Relaxed structures: Ti3SiN2

In Ti3SiN2, one Si atom in 8 was replaced by Al, Ge or Sn. All runs used one cell of 48 atoms, in which the atoms and the lattice relaxed.

Ti3SiN2 (P63/mmc), relaxed in PBEsol:
{"group": "P6_3/mmc", "cell": {"a": 2.948, "c": 17.686}, "sites": [["N", "4f", "1/3", "2/3", 0.5692], ["Si", "2b", 0, 0, 0.25], ["Ti", "2a", 0, 0, 0], ["Ti", "4f", "1/3", "2/3", 0.136]]}

Ti3SiN2 (P63/mmc), relaxed in r2SCAN+D3(BJ)-ATM:
{"group": "P6_3/mmc", "cell": {"a": 2.96, "c": 17.718}, "sites": [["N", "4f", "1/3", "2/3", 0.069], ["Si", "2b", 0, 0, 0.25], ["Ti", "2a", 0, 0, 0], ["Ti", "4f", "1/3", "2/3", 0.6368]]}

Ti3SiN2 (P63/mmc), relaxed in HSE06:
{"group": "P6_3/mmc", "cell": {"a": 2.95, "c": 17.693}, "sites": [["N", "4f", "1/3", "2/3", 0.0687], ["Si", "2b", 0, 0, 0.25], ["Ti", "2a", 0, 0, 0], ["Ti", "4f", "1/3", "2/3", 0.6364]]}

Ti3SiN2 (P63/mmc), relaxed in HISS:
{"group": "P6_3/mmc", "cell": {"a": 2.938, "c": 17.625}, "sites": [["N", "4f", "1/3", "2/3", 0.5685], ["Si", "2b", 0, 0, 0.25], ["Ti", "2a", 0, 0, 0], ["Ti", "4f", "1/3", "2/3", 0.1367]]}

Al substituting for Si in Ti3SiN2 (P63/mmc), 1 in 8, relaxed in r2SCAN:
{"group": "P-6m2", "cell": {"a": 5.931, "c": 17.881}, "sites": [["Al", "1a", 0, 0, 0], ["N", "2h", "1/3", "2/3", 0.1832], ["N", "2i", "2/3", "1/3", 0.3198], ["N", "6n", 0.1666, 0.3333, 0.3197], ["N", "6n", 0.3342, 0.1671, 0.1825], ["Si", "1b", 0, 0, 0.5], ["Si", "3j", 0.0092, 0.5046, 0], ["Si", "3k", 0.501, 0.0019, 0.5], ["Ti", "2g", 0, 0, 0.2512], ["Ti", "2h", "1/3", "2/3", 0.3877], ["Ti", "2i", "2/3", "1/3", 0.113], ["Ti", "6n", 0.1677, 0.3354, 0.1164], ["Ti", "6n", 0.3332, 0.1666, 0.3873], ["Ti", "6n", 0.5002, 0.0004, 0.2509]]}

Al substituting for Si in Ti3SiN2 (P63/mmc), 1 in 8, relaxed in PBEsol:
{"group": "P-6m2", "cell": {"a": 5.893, "c": 17.791}, "sites": [["Al", "1a", 0, 0, 0], ["N", "2h", "1/3", "2/3", 0.183], ["N", "2i", "2/3", "1/3", 0.3201], ["N", "6n", 0.1666, 0.3333, 0.32], ["N", "6n", 0.3342, 0.1671, 0.1822], ["Si", "1b", 0, 0, 0.5], ["Si", "3j", 0.0083, 0.5042, 0], ["Si", "3k", 0.5007, 0.0014, 0.5], ["Ti", "2g", 0, 0, 0.2511], ["Ti", "2h", "1/3", "2/3", 0.3871], ["Ti", "2i", "2/3", "1/3", 0.1137], ["Ti", "6n", 0.1678, 0.3357, 0.117], ["Ti", "6n", 0.3332, 0.1666, 0.3868], ["Ti", "6n", 0.5003, 0.0005, 0.251]]}

Al substituting for Si in Ti3SiN2 (P63/mmc), 1 in 8, relaxed in r2SCAN+D3(BJ)-ATM:
{"group": "P-6m2", "cell": {"a": 5.912, "c": 17.837}, "sites": [["Al", "1a", 0, 0, 0], ["N", "2h", "1/3", "2/3", 0.1832], ["N", "2i", "2/3", "1/3", 0.3199], ["N", "6n", 0.1666, 0.3332, 0.3198], ["N", "6n", 0.3342, 0.1671, 0.1825], ["Si", "1b", 0, 0, 0.5], ["Si", "3j", 0.009, 0.5045, 0], ["Si", "3k", 0.5009, 0.0019, 0.5], ["Ti", "2g", 0, 0, 0.2512], ["Ti", "2h", "1/3", "2/3", 0.3878], ["Ti", "2i", "2/3", "1/3", 0.1129], ["Ti", "6n", 0.1677, 0.3354, 0.1163], ["Ti", "6n", 0.3332, 0.1666, 0.3875], ["Ti", "6n", 0.5002, 0.0004, 0.251]]}

Al substituting for Si in Ti3SiN2 (P63/mmc), 1 in 8, relaxed in HSE06:
{"group": "P-6m2", "cell": {"a": 5.892, "c": 17.811}, "sites": [["Al", "1a", 0, 0, 0], ["N", "2h", "1/3", "2/3", 0.1835], ["N", "2i", "2/3", "1/3", 0.3195], ["N", "6n", 0.1666, 0.3333, 0.3194], ["N", "6n", 0.334, 0.167, 0.1828], ["Si", "1b", 0, 0, 0.5], ["Si", "3j", 0.0071, 0.5036, 0], ["Si", "3k", 0.501, 0.0019, 0.5], ["Ti", "2g", 0, 0, 0.2512], ["Ti", "2h", "1/3", "2/3", 0.3876], ["Ti", "2i", "2/3", "1/3", 0.1135], ["Ti", "6n", 0.1677, 0.3355, 0.1165], ["Ti", "6n", 0.3332, 0.1666, 0.3872], ["Ti", "6n", 0.5001, 0.0002, 0.2509]]}

Al substituting for Si in Ti3SiN2 (P63/mmc), 1 in 8, relaxed in HISS:
{"group": "P-6m2", "cell": {"a": 5.868, "c": 17.76}, "sites": [["Al", "1a", 0, 0, 0], ["N", "2h", "1/3", "2/3", 0.1838], ["N", "2i", "2/3", "1/3", 0.3194], ["N", "6n", 0.1667, 0.3333, 0.3192], ["N", "6n", 0.3341, 0.167, 0.183], ["Si", "1b", 0, 0, 0.5], ["Si", "3j", 0.0091, 0.5046, 0], ["Si", "3k", 0.5009, 0.0018, 0.5], ["Ti", "2g", 0, 0, 0.2513], ["Ti", "2h", "1/3", "2/3", 0.3878], ["Ti", "2i", "2/3", "1/3", 0.1128], ["Ti", "6n", 0.1678, 0.3355, 0.1163], ["Ti", "6n", 0.3332, 0.1666, 0.3875], ["Ti", "6n", 0.5003, 0.0006, 0.2508]]}

Ge substituting for Si in Ti3SiN2 (P63/mmc), 1 in 8, relaxed in r2SCAN:
{"group": "P-6m2", "cell": {"a": 5.946, "c": 17.777}, "sites": [["Ge", "1a", 0, 0, 0], ["N", "2h", "1/3", "2/3", 0.1817], ["N", "2i", "2/3", "1/3", 0.3194], ["N", "6n", 0.1667, 0.3333, 0.3193], ["N", "6n", 0.3336, 0.1668, 0.1814], ["Si", "1b", 0, 0, 0.5], ["Si", "3j", 0.0051, 0.5026, 0], ["Si", "3k", 0.5003, 0.0007, 0.5], ["Ti", "2g", 0, 0, 0.2505], ["Ti", "2h", "1/3", "2/3", 0.3869], ["Ti", "2i", "2/3", "1/3", 0.1128], ["Ti", "6n", 0.1675, 0.3349, 0.1146], ["Ti", "6n", 0.3333, 0.1667, 0.3868], ["Ti", "6n", 0.5002, 0.0004, 0.2503]]}

Ge substituting for Si in Ti3SiN2 (P63/mmc), 1 in 8, relaxed in PBEsol:
{"group": "P-6m2", "cell": {"a": 5.903, "c": 17.702}, "sites": [["Ge", "1a", 0, 0, 0], ["N", "2h", "1/3", "2/3", 0.1815], ["N", "2i", "2/3", "1/3", 0.3196], ["N", "6n", 0.1667, 0.3333, 0.3195], ["N", "6n", 0.3336, 0.1668, 0.1812], ["Si", "1b", 0, 0, 0.5], ["Si", "3j", 0.0037, 0.5019, 0], ["Si", "3k", 0.5002, 0.0004, 0.5], ["Ti", "2g", 0, 0, 0.2505], ["Ti", "2h", "1/3", "2/3", 0.3863], ["Ti", "2i", "2/3", "1/3", 0.1137], ["Ti", "6n", 0.1674, 0.3347, 0.1151], ["Ti", "6n", 0.3333, 0.1667, 0.3862], ["Ti", "6n", 0.5002, 0.0004, 0.2503]]}

Ge substituting for Si in Ti3SiN2 (P63/mmc), 1 in 8, relaxed in r2SCAN+D3(BJ)-ATM:
{"group": "P-6m2", "cell": {"a": 5.927, "c": 17.735}, "sites": [["Ge", "1a", 0, 0, 0], ["N", "2h", "1/3", "2/3", 0.1816], ["N", "2i", "2/3", "1/3", 0.3194], ["N", "6n", 0.1667, 0.3333, 0.3193], ["N", "6n", 0.3336, 0.1668, 0.1813], ["Si", "1b", 0, 0, 0.5], ["Si", "3j", 0.0051, 0.5026, 0], ["Si", "3k", 0.5003, 0.0007, 0.5], ["Ti", "2g", 0, 0, 0.2505], ["Ti", "2h", "1/3", "2/3", 0.3871], ["Ti", "2i", "2/3", "1/3", 0.1127], ["Ti", "6n", 0.1674, 0.3349, 0.1145], ["Ti", "6n", "1/3", "1/6", 0.3869], ["Ti", "6n", 0.5002, 0.0004, 0.2503]]}

Ge substituting for Si in Ti3SiN2 (P63/mmc), 1 in 8, relaxed in HSE06:
{"group": "P-6m2", "cell": {"a": 5.906, "c": 17.717}, "sites": [["Ge", "1a", 0, 0, 0], ["N", "2h", "1/3", "2/3", 0.182], ["N", "2i", "2/3", "1/3", 0.3192], ["N", "6n", "1/6", 0.3333, 0.319], ["N", "6n", 0.3335, 0.1668, 0.1817], ["Si", "1b", 0, 0, 0.5], ["Si", "3j", 0.0041, 0.5021, 0], ["Si", "3k", 0.5003, 0.0007, 0.5], ["Ti", "2g", 0, 0, 0.2506], ["Ti", "2h", "1/3", "2/3", 0.3868], ["Ti", "2i", "2/3", "1/3", 0.1131], ["Ti", "6n", 0.1674, 0.3349, 0.1148], ["Ti", "6n", 0.3333, 0.1667, 0.3867], ["Ti", "6n", 0.5002, 0.0004, 0.2503]]}

Ge substituting for Si in Ti3SiN2 (P63/mmc), 1 in 8, relaxed in HISS:
{"group": "P-6m2", "cell": {"a": 5.882, "c": 17.65}, "sites": [["Ge", "1a", 0, 0, 0], ["N", "2h", "1/3", "2/3", 0.1821], ["N", "2i", "2/3", "1/3", 0.319], ["N", "6n", 0.1667, 0.3333, 0.3188], ["N", "6n", 0.3335, 0.1668, 0.1819], ["Si", "1b", 0, 0, 0.5], ["Si", "3j", 0.0044, 0.5022, 0], ["Si", "3k", 0.5005, 0.0009, 0.5], ["Ti", "2g", 0, 0, 0.2506], ["Ti", "2h", "1/3", "2/3", 0.3872], ["Ti", "2i", "2/3", "1/3", 0.1127], ["Ti", "6n", 0.1674, 0.3349, 0.1146], ["Ti", "6n", 0.3334, 0.1667, 0.3869], ["Ti", "6n", 0.5002, 0.0004, 0.2503]]}

Sn substituting for Si in Ti3SiN2 (P63/mmc), 1 in 8, relaxed in r2SCAN:
{"group": "P-6m2", "cell": {"a": 5.958, "c": 17.899}, "sites": [["N", "2h", "1/3", "2/3", 0.1848], ["N", "2i", "2/3", "1/3", 0.3209], ["N", "6n", 0.1666, 0.3332, 0.3207], ["N", "6n", 0.3344, 0.1672, 0.1836], ["Si", "1b", 0, 0, 0.5], ["Si", "3j", 0.0146, 0.5073, 0], ["Si", "3k", 0.5009, 0.0018, 0.5], ["Sn", "1a", 0, 0, 0], ["Ti", "2g", 0, 0, 0.2528], ["Ti", "2h", "1/3", "2/3", 0.3879], ["Ti", "2i", "2/3", "1/3", 0.113], ["Ti", "6n", 0.1694, 0.3388, 0.1188], ["Ti", "6n", 0.3332, 0.1666, 0.3877], ["Ti", "6n", 0.5005, 0.001, 0.2521]]}

Sn substituting for Si in Ti3SiN2 (P63/mmc), 1 in 8, relaxed in PBEsol:
{"group": "P-6m2", "cell": {"a": 5.916, "c": 17.814}, "sites": [["N", "2h", "1/3", "2/3", 0.1848], ["N", "2i", "2/3", "1/3", 0.321], ["N", "6n", 0.1666, 0.3332, 0.3209], ["N", "6n", 0.3345, 0.1672, 0.1833], ["Si", "1b", 0, 0, 0.5], ["Si", "3j", 0.0122, 0.5061, 0], ["Si", "3k", 0.5005, 0.0011, 0.5], ["Sn", "1a", 0, 0, 0], ["Ti", "2g", 0, 0, 0.2526], ["Ti", "2h", "1/3", "2/3", 0.3872], ["Ti", "2i", "2/3", "1/3", 0.114], ["Ti", "6n", 0.1694, 0.3387, 0.1192], ["Ti", "6n", 0.3332, 0.1666, 0.3871], ["Ti", "6n", 0.5005, 0.001, 0.2522]]}

Sn substituting for Si in Ti3SiN2 (P63/mmc), 1 in 8, relaxed in r2SCAN+D3(BJ)-ATM:
{"group": "P-6m2", "cell": {"a": 5.938, "c": 17.854}, "sites": [["N", "2h", "1/3", "2/3", 0.1848], ["N", "2i", "2/3", "1/3", 0.3209], ["N", "6n", 0.1666, 0.3332, 0.3208], ["N", "6n", 0.3344, 0.1672, 0.1835], ["Si", "1b", 0, 0, 0.5], ["Si", "3j", 0.0145, 0.5072, 0], ["Si", "3k", 0.5009, 0.0018, 0.5], ["Sn", "1a", 0, 0, 0], ["Ti", "2g", 0, 0, 0.2528], ["Ti", "2h", "1/3", "2/3", 0.3881], ["Ti", "2i", "2/3", "1/3", 0.1128], ["Ti", "6n", 0.1694, 0.3388, 0.1186], ["Ti", "6n", 0.3332, 0.1666, 0.3878], ["Ti", "6n", 0.5005, 0.001, 0.2521]]}

Sn substituting for Si in Ti3SiN2 (P63/mmc), 1 in 8, relaxed in HSE06:
{"group": "P-6m2", "cell": {"a": 5.917, "c": 17.838}, "sites": [["N", "2h", "1/3", "2/3", 0.1851], ["N", "2i", "2/3", "1/3", 0.3206], ["N", "6n", 0.1666, 0.3333, 0.3205], ["N", "6n", 0.3342, 0.1671, 0.184], ["Si", "1b", 0, 0, 0.5], ["Si", "3j", 0.0116, 0.5058, 0], ["Si", "3k", 0.5009, 0.0018, 0.5], ["Sn", "1a", 0, 0, 0], ["Ti", "2g", 0, 0, 0.2529], ["Ti", "2h", "1/3", "2/3", 0.3878], ["Ti", "2i", "2/3", "1/3", 0.1136], ["Ti", "6n", 0.1694, 0.3388, 0.1189], ["Ti", "6n", 0.3332, 0.1666, 0.3876], ["Ti", "6n", 0.5003, 0.0007, 0.2521]]}

Sn substituting for Si in Ti3SiN2 (P63/mmc), 1 in 8, relaxed in HISS:
{"group": "P-6m2", "cell": {"a": 5.893, "c": 17.779}, "sites": [["N", "2h", "1/3", "2/3", 0.1853], ["N", "2i", "2/3", "1/3", 0.3205], ["N", "6n", 0.1667, 0.3333, 0.3203], ["N", "6n", 0.3341, 0.1671, 0.1842], ["Si", "1b", 0, 0, 0.5], ["Si", "3j", 0.0133, 0.5067, 0], ["Si", "3k", 0.5009, 0.0019, 0.5], ["Sn", "1a", 0, 0, 0], ["Ti", "2g", 0, 0, 0.253], ["Ti", "2h", "1/3", "2/3", 0.3881], ["Ti", "2i", "2/3", "1/3", 0.1129], ["Ti", "6n", 0.1695, 0.339, 0.1187], ["Ti", "6n", 0.3332, 0.1666, 0.3879], ["Ti", "6n", 0.5005, 0.001, 0.2521]]}
